Computed properties of TiVAl (I4mm)

TiVAl was modelled from MnFeAl (I4mm) by replacing Mn by Co, then replacing Fe by V, then replacing Co by Ti.

GPAW relaxed the cell in PBEsol, with GPAW's PBE PAW data sets, plane waves to 650 eV, Gaussian smearing of 0.1 eV. A copy was also relaxed with the machine-learned potential MACE-MPA-0 and r2SCAN (VASP).

Computing times, on virtual CPUs of a shared Intel Xeon server
Method | k-points | One run
PBEsol (GPAW) | 13×13×13 | 84 s on 8 CPUs
r2SCAN (VASP) | 13×13×13 | not given
TM (VASP) | 13×13×13 | not given
MACE-MPA-0 | n/a | under 1 s on 1 CPU
One run is the wall time to compute the 3-atom cell from scratch, at fixed geometry with those k-points, plus any analysis of its bands, orbitals and charges, which differs between methods.

The cell's proportions changed by 25% as it relaxed. A machine-learned potential finds that this structure, once disturbed, distorts and gains at least 18 meV per atom. The Fermi velocity is from interpolated bands, which at times puts it 10 to 20% too low. The density of states is a broadened average over interpolated bands, and can be 20% or more from the value at the Fermi level itself. Bulk TiVAl was computed with parallel spins. At its relaxed geometry under PBEsol, one antiparallel start ends within 15 meV per magnetic atom, so the true order is left open.

The crystal is tetragonal (I4mm). Its primitive cell in extended XYZ format, in Å:
3
Lattice="0 -3.1784 0 -3.1784 0 0 1.5892 -1.5892 -4.467" pbc="T T T"
Al 0 -3.178 -2.841
Ti 0 -3.178 -0.003
V -1.589 -1.589 -1.378

At 0 K, MACE-MPA-0 finds it unstable, with imaginary vibration in a supercell of 24 atoms (down to 37i cm⁻¹).

Property | PBEsol | MACE-MPA-0 | r2SCAN
Formation energy (eV/atom) | −0.172 | −0.186 | n/a
Spin moment per atom (μB) | 0.19 | n/a | 0.60
Volume per atom (Å³) | 15.04 | 15.65 | n/a
Bulk modulus (GPa) | n/a | 108 | n/a
Density of states at E_F (states/eV per atom) | 1.22 | n/a | 0.73
Mean Fermi velocity (10⁵ m/s) | 2.1 | n/a | 2.4

It has no band gap in PBEsol, and the states at the Fermi level are mainly V d and Ti d. RPA@PBEsol in the program VASP has no result, as its orbitals don't keep the cell's spin state.